Relaxed structures: MgZnSi2P4

In MgZnSi2P4, a fraction x of the P atoms was replaced by Sb. Every composition used one cell of 8 atoms with 4 of these sites, and the atoms and the lattice relaxed.

MgZnSi2P4 (I-4), relaxed in N12 (VASP):
{"group": "I-4", "cell": {"a": 5.463, "c": 10.289}, "sites": [["Mg", "2a", 0, 0, 0], ["P", "8g", 0.2195, 0.2423, 0.3715], ["Si", "2b", 0, 0, 0.5], ["Si", "2c", 0, 0.5, 0.25], ["Zn", "2d", 0, 0.5, 0.75]]}

MgZnSi2SbP3 (P1), relaxed in PBEsol (our DFT code):
8
Lattice="-2.7712 2.7634 5.3105 2.9139 -2.8109 5.4114 2.8148 2.8547 -5.3359" pbc="T T T"
P 1.588 1.534 -1.357
Mg 0.202 5.448 -0.208
P 1.533 4.114 1.426
Si 0.137 2.906 2.733
Zn 2.778 -0.081 2.828
P 1.279 1.382 4.008
Si -0.023 0.069 5.314
Sb 1.494 -1.356 6.751

MgZnSi2SbP3 (P1), relaxed in r2SCAN (our DFT code):
8
Lattice="-2.7873 2.7863 5.3359 2.9245 -2.8264 5.4299 2.8206 2.8598 -5.3574" pbc="T T T"
P 1.602 1.523 -1.36
Mg 0.178 5.491 -0.181
P 1.523 4.12 1.421
Zn 2.789 -0.088 2.825
Si 0.135 2.918 2.75
P 1.281 1.39 4.026
Si -0.026 0.074 5.329
Sb 1.493 -1.343 6.776

MgZnSi2SbP3 (P1), relaxed in N12 (VASP):
8
Lattice="-2.757 2.7513 5.2585 2.8911 -2.792 5.3508 2.7959 2.8311 -5.2802" pbc="T T T"
P 1.592 1.514 -1.338
Mg 0.203 5.415 -0.204
P 1.505 4.071 1.401
Si 0.132 2.889 2.712
Zn 2.749 -0.082 2.796
P 1.257 1.387 3.977
Si -0.028 0.075 5.255
Sb 1.486 -1.336 6.672

MgZnSi2Sb2P2 (C2), relaxed in PBEsol (our DFT code):
{"group": "C2", "cell": {"a": 8.112, "b": 11.163, "c": 5.712, "beta": 133.06}, "sites": [["Mg", "2a", 0, 0.0319, 0], ["P", "4c", 0.2116, 0.6263, 0.4486], ["Sb", "4c", 0.2472, 0.3692, 0.9996], ["Si", "2a", 0, 0.5099, 0], ["Si", "2b", 0, 0.7378, 0.5], ["Zn", "2b", 0, 0.2294, 0.5]]}

MgZnSi2Sb2P2 (C2), relaxed in r2SCAN (our DFT code):
{"group": "C2", "cell": {"a": 8.179, "b": 11.215, "c": 5.752, "beta": 133.39}, "sites": [["Mg", "2a", 0, 0.028, 0], ["P", "4c", 0.2118, 0.6263, 0.4505], ["Sb", "4c", 0.2467, 0.3699, 0.0034], ["Si", "2a", 0, 0.5111, 0], ["Si", "2b", 0, 0.7369, 0.5], ["Zn", "2b", 0, 0.2317, 0.5]]}

MgZnSi2Sb2P2 (C2), relaxed in N12 (VASP):
{"group": "C2", "cell": {"a": 8.079, "b": 11.062, "c": 5.683, "beta": 133.18}, "sites": [["Mg", "2a", 0, 0.0324, 0], ["P", "4c", 0.2093, 0.6256, 0.4482], ["Sb", "4c", 0.2487, 0.3699, 0.0034], ["Si", "2a", 0, 0.5105, 0], ["Si", "2b", 0, 0.7366, 0.5], ["Zn", "2b", 0, 0.2295, 0.5]]}

MgZnSi2Sb3P (P1), relaxed in PBEsol (our DFT code):
8
Lattice="-2.9856 3.0241 5.7739 3.035 -2.8883 5.7276 3.0267 2.9296 -5.7017" pbc="T T T"
Sb 1.676 1.542 -1.416
Zn 2.923 0.184 3.005
Si 0.149 2.91 2.979
P 1.367 1.471 4.274
Mg 2.916 2.907 5.629
Si 0.14 0.181 5.691
Sb 1.531 -1.321 7.239
Sb -1.401 1.527 7.249

MgZnSi2Sb3P (P1), relaxed in r2SCAN (our DFT code):
8
Lattice="-3.0054 3.0406 5.7997 3.0462 -2.9146 5.754 3.0372 2.9465 -5.7326" pbc="T T T"
Sb 1.686 1.546 -1.429
Zn 2.925 0.174 3.005
Si 0.142 2.917 2.996
P 1.369 1.484 4.301
Si 0.138 0.178 5.711
Mg 2.927 2.926 5.667
Sb 1.529 -1.329 7.266
Sb -1.421 1.511 7.276

MgZnSi2Sb3P (P1), relaxed in N12 (VASP):
8
Lattice="-2.9772 3.0138 5.7282 3.0249 -2.8801 5.6823 3.0144 2.9175 -5.6574" pbc="T T T"
Sb 1.682 1.526 -1.397
Zn 2.907 0.191 2.978
Si 0.151 2.898 2.964
P 1.343 1.474 4.25
Si 0.143 0.18 5.644
Mg 2.895 2.882 5.579
Sb 1.541 -1.304 7.174
Sb -1.405 1.507 7.183

MgZnSi2Sb4 (I-4), relaxed in HSE06 (our DFT code):
{"group": "I-4", "cell": {"a": 6.214, "c": 11.954}, "sites": [["Mg", "2a", 0, 0, 0], ["Sb", "8g", 0.2306, 0.2422, 0.3717], ["Si", "2b", 0, 0, 0.5], ["Si", "2c", 0, 0.5, 0.25], ["Zn", "2d", 0, 0.5, 0.75]]}

MgZnSi2Sb4 (I-4), relaxed in N12 (VASP):
{"group": "I-4", "cell": {"a": 6.167, "c": 11.851}, "sites": [["Mg", "2a", 0, 0, 0], ["Sb", "8g", 0.231, 0.242, 0.3716], ["Si", "2b", 0, 0, 0.5], ["Si", "2c", 0, 0.5, 0.25], ["Zn", "2d", 0, 0.5, 0.75]]}
